Relaxed structures: Y3Ni2CuAl3

Films of Y3Ni2CuAl3 with (10-10) faces were cut to different thicknesses. Each has the bulk's composition, and bare surfaces. Indices refer to the conventional cell of the ordered crystal (P-62m). The in-plane lattice was held at the bulk's, and all atoms relaxed.

Y3Ni2CuAl3 (P-62m), relaxed in PBEsol:
{"group": "P-62m", "cell": {"a": 6.885, "c": 3.917}, "sites": [["Al", "3g", 0, 0.2397, 0.5], ["Cu", "1a", 0, 0, 0], ["Ni", "2d", "1/3", "2/3", 0.5], ["Y", "3f", 0, 0.5815, 0]]}

The (10-10) surface of Y3Ni2CuAl3 (P-62m), 6.0 Å film, relaxed in r2SCAN:
9
Lattice="6.9332 0 0 0 3.9576 0 0 0 18.0508" pbc="T T F"
Y 1.961 0 6.667
Ni 0.015 1.979 7.267
Al 4.345 1.979 7.617
Cu 3.433 0 9.025
Y 6.351 0 9.025
Al 1.841 1.979 9.025
Al 4.345 1.979 10.434
Ni 0.015 1.979 10.784
Y 1.961 0 11.383

The (10-10) surface of Y3Ni2CuAl3 (P-62m), 6.0 Å film, relaxed in PBEsol:
9
Lattice="6.8797 0 0 0 3.9225 0 0 0 18.0508" pbc="T T F"
Y 1.928 0 6.672
Ni 0.014 1.961 7.27
Al 4.33 1.961 7.591
Cu 3.405 0 9.025
Y 6.313 0 9.025
Al 1.815 1.961 9.025
Al 4.33 1.961 10.46
Ni 0.014 1.961 10.781
Y 1.928 0 11.379

The (10-10) surface of Y3Ni2CuAl3 (P-62m), 12.1 Å film, relaxed in r2SCAN:
18
Lattice="6.9332 0 0 0 3.9576 0 0 0 24.0788" pbc="T T F"
Y 2.003 0 6.66
Ni 0.044 1.979 7.279
Al 4.346 1.979 7.623
Y 6.352 0 9.035
Al 1.831 1.979 9.043
Cu 3.453 0 9.071
Al 4.277 1.979 10.466
Ni 6.902 1.979 11.026
Y 1.992 0 11.549
Y 5.459 0 12.53
Ni 3.435 1.979 13.053
Al 0.811 1.979 13.612
Y 2.885 0 15.044
Cu 6.92 0 15.008
Al 5.297 1.979 15.036
Al 0.879 1.979 16.456
Ni 3.51 1.979 16.8
Y 5.469 0 17.419

The (10-10) surface of Y3Ni2CuAl3 (P-62m), 12.1 Å film, relaxed in PBEsol:
18
Lattice="6.8797 0 0 0 3.9225 0 0 0 24.0788" pbc="T T F"
Y 1.952 0 6.689
Ni 0.04 1.961 7.31
Al 4.329 1.961 7.607
Cu 3.426 0 9.077
Y 6.305 0 9.059
Al 1.802 1.961 9.069
Al 4.257 1.961 10.492
Ni 6.858 1.961 11.04
Y 1.988 0 11.55
Y 5.428 0 12.529
Ni 3.419 1.961 13.039
Al 0.817 1.961 13.587
Y 2.865 0 15.02
Cu 6.866 0 15.002
Al 5.241 1.961 15.01
Al 0.89 1.961 16.472
Ni 3.48 1.961 16.768
Y 5.392 0 17.39

The (10-10) surface of Y3Ni2CuAl3 (P-62m), 18.1 Å film, relaxed in r2SCAN:
27
Lattice="6.9332 0 0 0 3.9576 0 0 0 30.1068" pbc="T T F"
Y 2.004 0 6.676
Ni 0.051 1.979 7.288
Al 4.344 1.979 7.643
Y 6.358 0 9.05
Cu 3.458 0 9.089
Al 1.832 1.979 9.059
Al 4.289 1.979 10.484
Ni 6.919 1.979 11.053
Y 1.997 0 11.57
Y 5.472 0 12.549
Ni 3.453 1.979 13.065
Al 0.808 1.979 13.628
Y 2.89 0 15.053
Cu 6.928 0 15.053
Al 5.278 1.979 15.053
Al 0.808 1.979 16.479
Ni 3.453 1.979 17.042
Y 5.472 0 17.558
Y 1.997 0 18.536
Ni 6.919 1.979 19.054
Al 4.289 1.979 19.623
Cu 3.458 0 21.018
Al 1.832 1.979 21.048
Y 6.358 0 21.057
Al 4.344 1.979 22.464
Ni 0.051 1.979 22.819
Y 2.004 0 23.431

The (10-10) surface of Y3Ni2CuAl3 (P-62m), 18.1 Å film, relaxed in PBEsol:
27
Lattice="6.8797 0 0 0 3.9225 0 0 0 30.1068" pbc="T T F"
Y 1.949 0 6.729
Ni 0.042 1.961 7.344
Al 4.327 1.961 7.651
Cu 3.428 0 9.119
Y 6.309 0 9.098
Al 1.8 1.961 9.11
Al 4.267 1.961 10.534
Ni 6.87 1.961 11.088
Y 1.989 0 11.597
Y 5.437 0 12.571
Ni 3.432 1.961 13.079
Al 0.818 1.961 13.625
Cu 0 0 15.053
Y 2.872 0 15.053
Al 5.226 1.961 15.053
Al 0.818 1.961 16.482
Ni 3.432 1.961 17.028
Y 5.437 0 17.536
Y 1.989 0 18.51
Ni 6.87 1.961 19.019
Al 4.267 1.961 19.573
Cu 3.428 0 20.987
Y 6.309 0 21.009
Al 1.8 1.961 20.997
Al 4.327 1.961 22.456
Ni 0.042 1.961 22.763
Y 1.949 0 23.378
